Relaxed structures: Pb5SnTe6

In Pb5SnTe6, one Te atom in 12 (site 2 of 4) was replaced by S, Se or Sb. All runs used one cell of 24 atoms, in which the atoms and the lattice relaxed.

S substituting for Te (site 2 of 4) in Pb5SnTe6 (P2/m), 1 in 12, relaxed in r2SCAN (doubtful: the cells may differ in a second way, such as a distortion that only some of them made, so their differences needn't come from the stated change):
24
Lattice="0 -9.1287 0 7.973 4.5643 0.0485 0.0685 4.5643 11.2611" pbc="T T T"
Te 1.415 -4.546 1.896
Te 5.329 -2.282 1.922
Te 1.415 -0.019 1.896
Te 5.389 2.282 1.851
Pb 6.602 0.032 3.66
Pb 2.665 2.282 3.715
Pb 6.602 4.533 3.66
Pb 2.646 -2.282 3.775
Te 4.064 0.012 5.7
Te 0.107 2.282 5.674
Te 4.064 4.552 5.7
Te 0.058 -2.282 5.8
Pb 1.327 -4.547 7.496
Pb 5.355 -2.282 7.489
Pb 1.327 -0.017 7.496
Pb 5.193 2.282 7.649
Te 2.801 -2.282 9.493
Te 6.706 0.008 9.489
Te 6.706 4.556 9.489
S 2.956 2.282 9.646
Sn 3.925 0.218 11.101
Sn 3.925 4.346 11.101
Pb 0.076 -2.282 11.219
Pb 8.009 6.846 11.272

S substituting for Te (site 2 of 4) in Pb5SnTe6 (P2/m), 1 in 12, relaxed in PBEsol:
24
Lattice="0 -9.0061 0 7.8146 4.503 0.0128 0.0179 4.503 11.0662" pbc="T T T"
Te 5.221 2.252 1.694
Te 1.354 -4.489 1.849
Te 1.354 -0.014 1.849
Te 5.179 -2.252 1.856
Pb 6.48 0.058 3.595
Pb 2.669 2.252 3.634
Pb 6.48 4.445 3.595
Pb 2.575 -2.252 3.74
Te 0.04 2.252 5.521
Te 3.933 0.011 5.57
Te 3.933 4.492 5.57
Te 7.813 2.252 5.728
Pb 1.314 -4.549 7.416
Pb 5.251 -2.252 7.356
Pb 1.314 0.046 7.416
Pb 5.075 2.252 7.51
Te 2.673 -2.252 9.294
Te 6.501 0.002 9.288
Te 6.501 4.501 9.288
S 2.741 2.252 9.406
Sn 3.825 0.168 10.925
Sn 3.825 4.335 10.925
Pb 0.131 2.252 10.98
Pb 0.028 -2.252 11.061

Se substituting for Te (site 2 of 4) in Pb5SnTe6 (P2/m), 1 in 12, relaxed in r2SCAN (doubtful: the cells may differ in a second way, such as a distortion that only some of them made, so their differences needn't come from the stated change):
24
Lattice="0 -9.1435 0 7.9359 4.5718 0.0159 0.0224 4.5718 11.3401" pbc="T T T"
Te 1.355 -4.562 1.938
Te 5.272 -2.286 1.938
Te 1.355 -0.009 1.938
Te 5.309 2.286 1.862
Pb 2.65 -2.286 3.749
Pb 6.582 0.025 3.652
Pb 2.692 2.286 3.696
Pb 6.582 4.547 3.652
Te 3.981 0.007 5.749
Te 0.042 2.286 5.736
Te 3.981 4.565 5.749
Te 0.014 -2.286 5.838
Pb 1.323 -4.584 7.528
Pb 5.326 -2.286 7.502
Pb 1.323 0.012 7.528
Pb 5.248 2.286 7.587
Te 2.719 -2.286 9.577
Te 6.593 0.002 9.561
Te 6.593 4.57 9.561
Se 2.764 2.286 9.66
Sn 3.917 0.118 11.186
Sn 3.917 4.454 11.186
Pb 0.036 -2.286 11.289
Pb 0.097 2.286 11.254

Se substituting for Te (site 2 of 4) in Pb5SnTe6 (P2/m), 1 in 12, relaxed in PBEsol:
24
Lattice="0 -9.0309 0 7.8267 4.5155 0.0022 0.0032 4.5155 11.0708" pbc="T T T"
Pb 7.822 -2.258 0.008
Te 5.194 2.258 1.7
Te 1.338 -4.508 1.827
Te 5.177 -2.258 1.829
Te 1.338 -0.008 1.827
Pb 6.519 0.042 3.645
Pb 6.519 4.474 3.645
Pb 2.58 -2.258 3.725
Pb 2.648 2.258 3.65
Te 0.008 -6.773 5.514
Te 3.914 0.007 5.542
Te 3.914 4.508 5.542
Te 7.82 2.258 5.657
Pb 5.233 -2.258 7.367
Pb 1.337 -4.579 7.45
Pb 1.337 0.064 7.45
Pb 5.136 2.258 7.456
Te 2.645 -2.258 9.279
Te 6.487 0 9.259
Se 2.658 2.258 9.303
Te 6.487 4.516 9.259
Sn 3.877 0.076 11.004
Pb 0.094 2.258 11.004
Sn 3.877 4.439 11.004

Sb substituting for Te (site 2 of 4) in Pb5SnTe6 (P2/m), 1 in 12, relaxed in r2SCAN (doubtful: the cells may differ in a second way, such as a distortion that only some of them made, so their differences needn't come from the stated change):
24
Lattice="0 -9.0819 0 7.932 4.541 0.007 0.0102 4.541 11.4131" pbc="T T T"
Pb 7.917 -2.27 0.018
Te 1.348 -4.537 1.945
Te 5.266 -2.27 1.925
Te 1.348 -0.004 1.945
Te 5.258 2.27 1.93
Pb 6.606 0.042 3.689
Pb 2.685 2.27 3.728
Pb 6.606 4.499 3.689
Pb 2.631 -2.27 3.8
Te 0.016 -2.27 5.767
Te 3.965 0.001 5.777
Te 3.965 4.54 5.777
Te 7.936 6.811 5.791
Pb 1.355 -4.591 7.582
Pb 5.307 -2.27 7.567
Pb 1.355 0.05 7.582
Pb 5.247 2.27 7.637
Te 2.694 -2.27 9.646
Te 6.567 0.001 9.618
Sb 2.692 2.27 9.596
Te 6.567 4.54 9.618
Sn 3.947 0.066 11.248
Sn 3.947 4.475 11.248
Pb 0.09 2.27 11.332

Sb substituting for Te (site 2 of 4) in Pb5SnTe6 (P2/m), 1 in 12, relaxed in PBEsol:
24
Lattice="0 -9.0262 0 7.7951 4.5131 -0.0102 -0.0146 4.5131 11.1468" pbc="T T T"
Pb 0 -6.77 0.01
Te 1.336 -4.507 1.834
Te 5.158 -2.257 1.802
Te 1.336 -0.006 1.834
Te 5.156 2.257 1.799
Pb 2.578 -2.257 3.739
Pb 6.489 0.048 3.668
Pb 2.615 2.257 3.676
Pb 6.489 4.465 3.668
Te -0.003 -2.257 5.589
Te 3.893 0.003 5.572
Te 3.893 4.51 5.572
Te 7.787 6.77 5.565
Pb 5.19 -2.257 7.412
Pb 1.312 -4.577 7.493
Pb 1.312 0.064 7.493
Pb 5.13 2.257 7.473
Te 2.626 -2.257 9.349
Te 6.444 0.002 9.317
Te 6.444 4.511 9.317
Sb 2.633 2.257 9.355
Sn 3.851 0.061 11.084
Pb 0.037 2.257 11.09
Sn 3.851 4.452 11.084
